Relaxed structures: Tl2OsCl3Br3

Biaxial strain was applied to Tl2OsCl3Br3 in the (001) plane. Positive strain is tensile. Indices refer to the conventional cell of the ordered crystal (Fmm2). On the tetragonal axes of the simpler crystal in which Cl and Br aren't told apart, (001) is of the type {110}. The atoms and the rest of the lattice relaxed, so that the only stress is the imposed one.

Tl2OsCl3Br3 (Fmm2), +1.2% biaxial strain in the (001) plane, spin-polarized, relaxed in PBEsol (GPAW):
{"group": "Fmm2", "cell": {"a": 9.721, "b": 10.176, "c": 9.8}, "sites": [["Br", "4a", 0, 0, 0.2483], ["Br", "8c", 0, 0.2425, 0.9986], ["Cl", "4a", 0, 0, 0.7612], ["Cl", "8d", 0.2377, 0, 0.9984], ["Os", "4a", 0, 0, 0.9978], ["Tl", "8b", 0.25, 0.25, 0.2494]]}

Tl2OsCl3Br3 (Fmm2), +2.4% biaxial strain in the (001) plane, spin-polarized, relaxed in PBEsol (GPAW):
{"group": "Fmm2", "cell": {"a": 9.837, "b": 10.297, "c": 9.654}, "sites": [["Br", "4a", 0, 0, 0.2519], ["Br", "8c", 0, 0.2399, 0.9985], ["Cl", "4a", 0, 0, 0.7577], ["Cl", "8d", 0.2351, 0, 0.9983], ["Os", "4a", 0, 0, 0.9977], ["Tl", "8b", 0.25, 0.25, 0.2496]]}

Tl2OsCl3Br3 (Fmm2), +3.6% biaxial strain in the (001) plane, spin-polarized, relaxed in PBEsol (GPAW):
{"group": "Fmm2", "cell": {"a": 9.952, "b": 10.418, "c": 9.499}, "sites": [["Br", "4a", 0, 0, 0.2558], ["Br", "8c", 0, 0.2373, 0.9983], ["Cl", "4a", 0, 0, 0.754], ["Cl", "8d", 0.2326, 0, 0.9981], ["Os", "4a", 0, 0, 0.9976], ["Tl", "8b", 0.25, 0.25, 0.2498]]}

Tl2OsCl3Br3 (Fmm2), +3.6% biaxial strain in the (001) plane, other dimensions held, spin-polarized, relaxed in PBEsol (GPAW):
{"group": "Fmm2", "cell": {"a": 9.952, "b": 10.418, "c": 9.938}, "sites": [["Br", "4a", 0, 0, 0.2448], ["Br", "8c", 0, 0.2377, 0.9974], ["Cl", "4a", 0, 0, 0.7633], ["Cl", "8d", 0.2326, 0, 0.9967], ["Os", "4a", 0, 0, 0.9968], ["Tl", "8b", 0.25, 0.25, 0.2534]]}
